Ir4BiSb3P4 (P1)

This crystal was derived from IrSbP (P21/c) by replacing 25% of the Sb by Bi in an ordered pattern.

How was it computed?
The geometry is from r2SCAN (our DFT code, 500 eV cutoff). Values from the hybrid HSE06 (our DFT code) follow a separate relaxation.

Computing times, on virtual CPUs of a shared AMD EPYC server
Method | k-points | One run
r2SCAN (our DFT code) | 5×4×5 | 2.9 min on 1 CPU
HSE12 (VASP) | 3×3×3 | not given
HSE06 (our DFT code) | 3×3×3 | 1.8 min on 2 CPUs
One run is the wall time to compute the 12-atom cell from scratch, at fixed geometry with those k-points, plus any analysis of its bands, orbitals and charges, which differs between methods. Semilocal runs correct the energies, forces and stresses of HSE06 (our DFT code) for a coarse k-mesh, and a single run's time leaves them out.

Spin-orbit coupling is left out of the properties listed below, though the crystal holds Bi, Ir and Sb. The formation energy's elemental references include orthorhombic P. The HSE06 k-mesh is coarse, which can put its gap about 0.05 eV off.

Where are the atoms?
data_Ir4BiSb3P4
_symmetry_space_group_name_H-M 'P1'
_symmetry_Int_Tables_number 1
_cell_length_a 6.223
_cell_length_b 6.287
_cell_length_c 6.294
_cell_angle_alpha 67.52
_cell_angle_beta 89.67
_cell_angle_gamma 89.59
loop_
_atom_site_label
_atom_site_fract_x
_atom_site_fract_y
_atom_site_fract_z
P1 0.6364 0.8514 0.326
P2 0.3642 0.1498 0.6736
P3 0.1351 0.1459 0.1732
P4 0.859 0.8548 0.8291
Bi1 0.1253 0.6565 0.6397
Sb1 0.8766 0.3428 0.3615
Sb2 0.623 0.3444 0.862
Sb3 0.378 0.6562 0.1385
Ir1 0.5234 0.7984 0.7032
Ir2 0.483 0.205 0.2973
Ir3 0.0151 0.2007 0.7981
Ir4 0.9809 0.794 0.1978

What is known of its stability?
At 0 K, r2SCAN finds no imaginary vibration at the zone centre. Its r2SCAN energy of mixing from IrSbP and IrBiP in the P21/c structure is +7 meV/atom.

What does the calculation predict?
Property | Method and value
Band gap (eV) | r2SCAN gives 0.76, HSE06 gives 1.12
Formation energy (eV/atom) | r2SCAN gives −0.583, HSE06 gives −0.678
Volume per atom (Å³) | r2SCAN gives 18.96, HSE06 gives 18.61

In r2SCAN the gap is nearly direct; the valence edge is mainly P p, Sb p and Bi p.